Relaxed structures: Zr2GeSiO8

Biaxial strain was applied to Zr2GeSiO8 in the (001) plane. Positive strain is tensile. The atoms and the rest of the lattice relaxed, so that the only stress is the imposed one.

Zr2GeSiO8 (I-4), -1% biaxial strain in the (001) plane, relaxed in PBEsol (ABINIT):
{"group": "I-4", "cell": {"a": 4.75, "c": 10.591}, "sites": [["Ge", "2d", 0, 0.5, 0.75], ["O", "8g", 0.167, 0.7495, 0.079], ["O", "8g", 0.169, 0.2248, 0.668], ["Si", "2a", 0, 0, 0], ["Zr", "2b", 0, 0, 0.5], ["Zr", "2c", 0, 0.5, 0.25]]}

Zr2GeSiO8 (I-4), -2% biaxial strain in the (001) plane, relaxed in PBEsol (ABINIT):
{"group": "I-4", "cell": {"a": 4.702, "c": 10.693}, "sites": [["Ge", "2d", 0, 0.5, 0.75], ["O", "8g", 0.168, 0.7495, 0.079], ["O", "8g", 0.1698, 0.2251, 0.6679], ["Si", "2a", 0, 0, 0], ["Zr", "2b", 0, 0, 0.5], ["Zr", "2c", 0, 0.5, 0.25]]}

Zr2GeSiO8 (I-4), -3% biaxial strain in the (001) plane, relaxed in PBEsol (ABINIT):
{"group": "I-4", "cell": {"a": 4.654, "c": 10.801}, "sites": [["Ge", "2d", 0, 0.5, 0.75], ["O", "8g", 0.1688, 0.7495, 0.0789], ["O", "8g", 0.1705, 0.2253, 0.6677], ["Si", "2a", 0, 0, 0], ["Zr", "2b", 0, 0, 0.5], ["Zr", "2c", 0, 0.5, 0.25]]}

Zr2GeSiO8 (I-4), -3% biaxial strain in the (001) plane, other dimensions held, relaxed in PBEsol (ABINIT):
{"group": "I-4", "cell": {"a": 4.654, "c": 10.495}, "sites": [["Ge", "2d", 0, 0.5, 0.75], ["O", "8g", 0.1681, 0.7502, 0.0808], ["O", "8g", 0.1701, 0.2261, 0.6662], ["Si", "2a", 0, 0, 0], ["Zr", "2b", 0, 0, 0.5], ["Zr", "2c", 0, 0.5, 0.25]]}
